Relaxed structures: ZnSiO3

In ZnSiO3, one Si atom in 8 was replaced by As or Se. All runs used one cell of 40 atoms, in which the atoms and the lattice relaxed.

ZnSiO3 (Ibam), relaxed in r2SCAN+D3(BJ)-ATM:
{"group": "Ibam", "cell": {"a": 9.336, "b": 10.839, "c": 5.476}, "sites": [["O", "8f", 0.2476, 0.5, 0.25], ["O", "8j", 0.1061, 0.162, 0.5], ["O", "8j", 0.1065, 0.3349, 0], ["Si", "8j", 0.249, 0.4194, 0], ["Zn", "8g", 0, 0.2487, 0.25]]}

As substituting for Si in ZnSiO3 (Ibam), 1 in 8, spin-polarized, relaxed in HSE06:
40
Lattice="5.4311 5.3386 -0.3998 -5.4306 5.3382 0.4001 5.7917 0.0005 9.2017" pbc="T T T"
O -2.703 5.348 0.207
O 0.878 3.651 0.41
O 0.885 8.95 0.439
As 2.079 4.713 1.049
Zn -0.662 8.074 1.224
Zn -0.606 2.727 1.277
Si -3.347 4.503 1.451
O 3.285 3.66 1.691
O -2.155 3.6 2.06
O 1.447 0.01 2.299
O 5.045 7.085 2.547
O 1.198 4.951 2.651
O -0.392 7.117 2.911
Si 6.242 6.184 3.156
Zn 3.513 2.671 3.367
Zn 3.537 8.019 3.355
Si 0.741 6.19 3.608
O 2 7.081 4.102
O 2.017 1.726 4.175
O 5.598 5.331 4.396
O 0.091 5.484 4.898
O 3.772 3.587 5.064
O 3.782 8.923 5.062
Si 4.98 4.482 5.652
Zn 2.255 7.977 5.828
Zn 2.271 2.646 5.875
Si -0.455 4.506 6.05
O 6.183 3.578 6.239
O 0.743 3.592 6.64
O 4.423 0.146 6.799
O 4.368 5.331 6.912
O 7.956 7.09 7.202
O 2.509 7.056 7.528
Si 9.211 6.19 7.692
Zn 6.443 2.663 7.936
Zn 6.419 8.028 7.948
Si 3.719 6.184 8.149
O 8.748 4.95 8.646
O 4.918 1.771 8.791
O 4.911 7.092 8.756

Se substituting for Si in ZnSiO3 (Ibam), 1 in 8, relaxed in HSE06:
40
Lattice="5.4281 5.2501 -0.4445 -5.427 5.2493 0.445 5.71 0.0009 9.1631" pbc="T T T"
O -2.708 5.262 0.226
O 0.932 3.717 0.355
O 0.864 8.806 0.435
Se 2.068 4.808 1.033
Zn -0.747 8.049 1.205
Zn -0.54 2.792 1.307
Si -3.356 4.435 1.48
O 3.208 3.722 1.714
O -2.154 3.544 2.075
O 1.431 0.013 2.292
O 5.03 6.984 2.492
O 1.029 4.766 2.633
O -0.479 7.017 2.878
Si 6.208 6.073 3.111
Zn 3.495 7.855 3.316
Zn 3.457 2.611 3.359
Si 0.638 6.04 3.565
O 1.933 6.918 4.021
O 1.993 1.666 4.198
O 5.524 5.235 4.339
O -0.003 5.417 4.903
O 3.725 8.745 5.039
O 3.707 3.517 5.055
Si 4.928 4.404 5.617
Zn 2.177 7.797 5.764
Zn 2.249 2.553 5.914
Si -0.503 4.419 6.059
O 6.145 3.51 6.177
O 0.7 3.5 6.636
O 4.337 5.235 6.897
O -1.009 5.416 7.215
O 7.919 6.924 7.213
O 2.433 6.91 7.479
Si 9.211 6.04 7.665
Zn 6.396 2.606 7.873
Zn 6.358 7.862 7.916
Si 3.65 6.073 8.123
O 8.817 4.766 8.596
O 4.824 6.989 8.741
O 4.905 1.761 8.797
